Relaxed structures: Hg4S2SeTe

In Hg4S2SeTe, every Hg atom was replaced by Mg, Zn or Pb. Each began in the structure of Hg4S2SeTe, and the atoms and the lattice relaxed within its symmetry.

Hg4S2SeTe (I-42m), relaxed in MS0 (VASP):
{"group": "I-42m", "cell": {"a": 6.132, "c": 12.264}, "sites": [["Hg", "8i", 0.2431, 0.2431, 0.6326], ["S", "4d", 0, 0.5, 0.25], ["Se", "2b", 0, 0, 0.5], ["Te", "2a", 0, 0, 0]]}

Hg4S2SeTe (I-42m), relaxed in LDA (SIESTA):
{"group": "I-42m", "cell": {"a": 6.003, "c": 11.936}, "sites": [["Hg", "8i", 0.2405, 0.2405, 0.6361], ["S", "4d", 0, 0.5, 0.25], ["Se", "2b", 0, 0, 0.5], ["Te", "2a", 0, 0, 0]]}

Mg4S2SeTe (I-42m), relaxed in PBEsol (VASP):
{"group": "I-42m", "cell": {"a": 5.937, "c": 11.721}, "sites": [["Mg", "8i", 0.2366, 0.2366, 0.6374], ["S", "4d", 0, 0.5, 0.25], ["Se", "2b", 0, 0, 0.5], ["Te", "2a", 0, 0, 0]]}

Zn4S2SeTe (I-42m), relaxed in r2SCAN (VASP):
{"group": "I-42m", "cell": {"a": 5.647, "c": 11.25}, "sites": [["S", "4d", 0, 0.5, 0.25], ["Se", "2b", 0, 0, 0.5], ["Te", "2a", 0, 0, 0], ["Zn", "8i", 0.2387, 0.2387, 0.636]]}

Pb4S2SeTe (I-42m), unstable to distortion according to a learned potential, relaxed in PBEsol (VASP):
{"group": "I-42m", "cell": {"a": 6.791, "c": 13.351}, "sites": [["Pb", "8i", 0.2376, 0.2376, 0.6381], ["S", "4d", 0, 0.5, 0.25], ["Se", "2b", 0, 0, 0.5], ["Te", "2a", 0, 0, 0]]}

Pb4S2SeTe (I-42m), unstable to distortion according to a learned potential, relaxed in MS0 (VASP):
{"group": "I-42m", "cell": {"a": 6.812, "c": 13.582}, "sites": [["Pb", "8i", 0.2382, 0.2382, 0.6371], ["S", "4d", 0, 0.5, 0.25], ["Se", "2b", 0, 0, 0.5], ["Te", "2a", 0, 0, 0]]}

Pb4S2SeTe (I-42m), held on the lattice of Hg4S2SeTe, relaxed in r2SCAN (VASP):
{"group": "I-42m", "cell": {"a": 6.163, "c": 12.321}, "sites": [["Pb", "8i", 0.2346, 0.2346, 0.6412], ["S", "4d", 0, 0.5, 0.25], ["Se", "2b", 0, 0, 0.5], ["Te", "2a", 0, 0, 0]]}

Pb4S2SeTe (I-42m), held on the lattice of Hg4S2SeTe, relaxed in PBEsol (VASP):
{"group": "I-42m", "cell": {"a": 6.108, "c": 12.231}, "sites": [["Pb", "8i", 0.2344, 0.2344, 0.6419], ["S", "4d", 0, 0.5, 0.25], ["Se", "2b", 0, 0, 0.5], ["Te", "2a", 0, 0, 0]]}
